Relaxed structures: La2CuO4

A uniaxial stress strained La2CuO4 along [010]. Positive strain is tensile. The atoms and the rest of the lattice relaxed, so that the only stress is the imposed one.

La2CuO4 (Cmce), -1.5% uniaxial strain along [010], relaxed in r2SCAN (VASP):
{"group": "Cmce", "cell": {"a": 5.333, "b": 12.925, "c": 5.509}, "sites": [["Cu", "4a", 0, 0, 0], ["La", "8f", 0, 0.1386, 0.5131], ["O", "8e", 0.25, 0.0102, 0.25], ["O", "8f", 0, 0.1855, 0.9437]]}

La2CuO4 (Cmce), -1.5% uniaxial strain along [010], relaxed in PBEsol (VASP):
{"group": "Cmce", "cell": {"a": 5.282, "b": 12.801, "c": 5.504}, "sites": [["Cu", "4a", 0, 0, 0], ["La", "8f", 0, 0.1383, 0.5146], ["O", "8e", 0.25, 0.0108, 0.25], ["O", "8f", 0, 0.1853, 0.9404]]}

La2CuO4 (Cmce), +1.5% uniaxial strain along [010], relaxed in r2SCAN (VASP):
{"group": "Cmce", "cell": {"a": 5.293, "b": 13.319, "c": 5.438}, "sites": [["Cu", "4a", 0, 0, 0], ["La", "8f", 0, 0.1392, 0.5111], ["O", "8e", 0.25, 0.0098, 0.25], ["O", "8f", 0, 0.1862, 0.948]]}

La2CuO4 (Cmce), +1.5% uniaxial strain along [010], relaxed in PBEsol (VASP):
{"group": "Cmce", "cell": {"a": 5.242, "b": 13.191, "c": 5.432}, "sites": [["Cu", "4a", 0, 0, 0], ["La", "8f", 0, 0.139, 0.5125], ["O", "8e", 0.25, 0.0104, 0.25], ["O", "8f", 0, 0.1862, 0.9443]]}

La2CuO4 (Cmce), +3% uniaxial strain along [010], relaxed in r2SCAN (VASP):
{"group": "Cmce", "cell": {"a": 5.275, "b": 13.516, "c": 5.405}, "sites": [["Cu", "4a", 0, 0, 0], ["La", "8f", 0, 0.1394, 0.51], ["O", "8e", 0.25, 0.0102, 0.25], ["O", "8f", 0, 0.1864, 0.95]]}

La2CuO4 (Cmce), +3% uniaxial strain along [010], relaxed in PBEsol (VASP):
{"group": "Cmce", "cell": {"a": 5.224, "b": 13.386, "c": 5.401}, "sites": [["Cu", "4a", 0, 0, 0], ["La", "8f", 0, 0.1393, 0.5115], ["O", "8e", 0.25, 0.0108, 0.25], ["O", "8f", 0, 0.1865, 0.9456]]}

La2CuO4 (Cmce), +3% uniaxial strain along [010], other dimensions held, relaxed in r2SCAN (VASP):
{"group": "Cmce", "cell": {"a": 5.312, "b": 13.516, "c": 5.471}, "sites": [["Cu", "4a", 0, 0, 0], ["La", "8f", 0, 0.1395, 0.5124], ["O", "8e", 0.25, 0.0109, 0.25], ["O", "8f", 0, 0.1871, 0.9421]]}

La2CuO4 (Cmce), +3% uniaxial strain along [010], other dimensions held, relaxed in PBEsol (VASP):
{"group": "Cmce", "cell": {"a": 5.261, "b": 13.386, "c": 5.466}, "sites": [["Cu", "4a", 0, 0, 0], ["La", "8f", 0, 0.1393, 0.5137], ["O", "8e", 0.25, 0.0113, 0.25], ["O", "8f", 0, 0.1872, 0.939]]}
